Trigonal LiAg2MoO3F3 from first principles

LiAg2MoO3F3 was modelled from Na3MoO3F3 (R3) by replacing 33.3% of the Na by Li in an ordered pattern, then replacing Na by Ag.

HSE06: hybrid DFT (VASP), gave the structure
r2SCAN: meta-GGA DFT (VASP), relaxed for itself
PET-OMat-S: machine-learned potential, relaxed for itself
mBJ: DFT with a model potential (VASP), at the HSE06 geometry

Computing times, on virtual CPUs of a shared Intel Xeon server
Method | k-points | One run
HSE06 (VASP) | 3×3×3 | not given
r2SCAN (VASP) | 6×6×6 | not given
mBJ (VASP) | 6×6×6 | not given
TASK (VASP) | 6×6×6 | not given
HSE12 (VASP) | 3×3×3 | not given
HSE06+BSE (VASP) | 5×5×5 | not given
PET-OMat-S | n/a | under 1 s on 1 CPU
PBEsol+DMFT (w2dynamics) | 8×8×8 | 17 min on 8 CPUs
One run is the wall time to compute the 10-atom cell from scratch, at fixed geometry with those k-points, plus any analysis of its bands, orbitals and charges, which differs between methods. Semilocal runs correct the energies, forces and stresses of HSE06 (VASP) for a coarse k-mesh, and a single run's time leaves them out. The time of a method with +BSE in its name includes its semilocal bands and screening, but not the run whose gap it borrows. DMFT's k-points and times are for primitive cells, which can have fewer atoms, and one run covers its bands and all the iterations of its loop.

The HSE06 k-mesh is coarse, which can put its gap about 0.05 eV off.

The crystal is trigonal (R3). Its primitive cell in POSCAR format:
LiAg2MoO3F3
1.0
2.6907 1.5535 5.4054
-2.6907 1.5535 5.4054
0 -3.107 5.4054
O F Li Ag Mo
3 3 1 2 1
Direct
0.9526 0.1864 0.5339
0.1864 0.5339 0.9526
0.5339 0.9526 0.1864
0.3306 0.0954 0.6582
0.0954 0.6582 0.3306
0.6582 0.3306 0.0954
0.9804 0.9804 0.9804
0.78 0.78 0.78
0.491 0.491 0.491
0.2708 0.2708 0.2708

Li has 3 F at 1.99 and 3 O at 2.29 Å; Ag has 3 F at 2.48 to 2.59 and 3 O at 2.33 to 2.53 Å; Mo has 3 F at 2.11 and 3 O at 1.75 Å.

Property | Method and value
Band gap (eV) | HSE06 gives 3.68, r2SCAN gives 2.28, mBJ gives 2.70
Formation energy (eV/atom) | HSE06 gives −1.849, r2SCAN gives −1.980
Volume per atom (Å³) | HSE06 gives 13.56, r2SCAN gives 13.10, PET-OMat-S gives 13.79
Bulk modulus (GPa) | PET-OMat-S gives 56
Harmonic-mean electron mass (m_e) | r2SCAN gives 2.230

In HSE06 the gap is indirect. Dynamical mean-field theory (PBEsol+DMFT in w2dynamics; U = 3.7 eV and J = 0.53 eV on Mo d; a static U of 12 eV on F p and 8 eV on O p) describes the paramagnet at 600 K. Such results depend on U and J, and a gap is typically 0.6 eV off. The paramagnet is an insulator, whose states are 3% Mo d just below the gap and 61% just above. It has a gap of about 1.8 eV and no large unscreened d moment. Excitons were added by the Bethe-Salpeter equation (HSE06+BSE, in VASP), on r2SCAN bands moved rigidly to the gap of HSE06. In tests, such excitons' binding energies lay 10 to 90% above those of published calculations. The ions are held still. In a polar crystal their screening weakens the real binding, at times severalfold if it is well under 1 eV. The equation's k-mesh and limited bands can put its refractive index 5% off, or 10% near the absorption edge. HSE06's gap is often 1 to 3 eV too narrow in a wide-gap crystal, and about 1 eV in a thin film, which puts the excitons too low by as much, and an index up to 15% too high. In HSE06+BSE, the lowest direct exciton's binding energy is 1.26 eV, the lowest bright exciton's energy is 2.63 eV and the mean refractive index at 589 nm is 2.08. The binding energy counts from the smallest direct gap, and that exciton is bright.

At 0 K, PET-OMat-S finds no imaginary vibration in a supercell of 80 atoms.